Crystal record: EuMn6Ge5Si (Cmcm)

The starting structure is that of DyFe6Ge6 (Cmcm), with Dy replaced by Eu, the Ge on one of its sites replaced by Si, and Fe replaced by Mn.

Method
VASP relaxed the atoms and the lattice in PBE+U, with PBE PAW potentials (Si, Mn_pv, Ge_d, Eu), a 520 eV cutoff, Gaussian smearing of 0.1 eV, U = 6 eV on Eu f and 4×4×5 k-points along the computed cell's own vectors. The spins are collinear and spin–orbit coupling is left out, so no moment has an orbital part. An atom's moment is the part within a sphere round it, so the atoms' moments needn't add up to the cell's. In a test, such moments on V to Ni lay typically 0.2 to 0.4 μB from measured ordered moments. In a test, a search of spin orders like the one below ended with antiparallel spins for three in four known antiferromagnets, and with parallel ones for seven in eight ferromagnets.

Computing times, on virtual CPUs of a shared server
Method | k-points | Work | Runs | Total CPU time
PBE+U (VASP) | 4×4×5 | 1 cell of 26 atoms, relaxed | 4 | 51 h
A total includes any relaxation, mostly from another method's geometry, and further runs for band edges, spin states, other properties or references, whose cells and meshes can differ.

The PBE+U formation energy is against the pure elements, each relaxed by the same method, and has no fitted corrections. In a test on known compounds, such values lay typically 0.05 eV per atom from measured enthalpies, and over 0.18 in one case of ten. It doesn't show whether the crystal is stable against other compounds.

Results
Property | Method and value
Net spin moment of the 26-atom cell | PBE+U gives 9.39 μB
Formation energy | PBE+U gives −0.221 eV/atom
Volume | PBE+U gives 14.61 Å³ per atom

In PBE+U the state given has antiparallel spins that don't cancel, and no gap or one of under 0.1 eV. Its spins started with sizes of 4 μB on Mn and 7 μB on Eu. The crystal was first relaxed from a start with the spin of Eu opposed to those of the 3d metals, and one other pattern of signs was then tried at that geometry. The first state is the one given. The other had antiparallel spins that don't cancel, with a net moment of 5.36 μB for this cell, and lay 115 meV per atom of Eu or Mn above it. An order that wasn't tried may lie lower. The relaxation kept the symmetry of the atoms and their starting spins. Any distortions of under 0.02 Å were then averaged out.

Structure
The crystal is orthorhombic, Cmcm (No. 63), with a = 8.155 Å, b = 17.959 Å, c = 5.188 Å. These and the sites are of the conventional cell, and the computed one has 26 atoms.

Element | Site | Position | Spin moment in PBE+U (μB)
Si | 4c | 0, 0.5391, 1/4 | −0.10
Mn | 8d | 1/4, 1/4, 0 | 2.13
Mn | 8e | 0.2584, 0, 0 | 2.04
Mn | 8g | 0.2557, 0.1237, 1/4 | 2.11
Ge | 4c | 0, 0.0411, 1/4 | −0.12
Ge | 4c | 0, 0.2107, 1/4 | −0.12
Ge | 4c | 0, 0.7041, 1/4 | −0.11
Ge | 8g | 0.1541, 0.3763, 1/4 | −0.10
Eu | 4c | 0, 0.1269, 3/4 | −6.71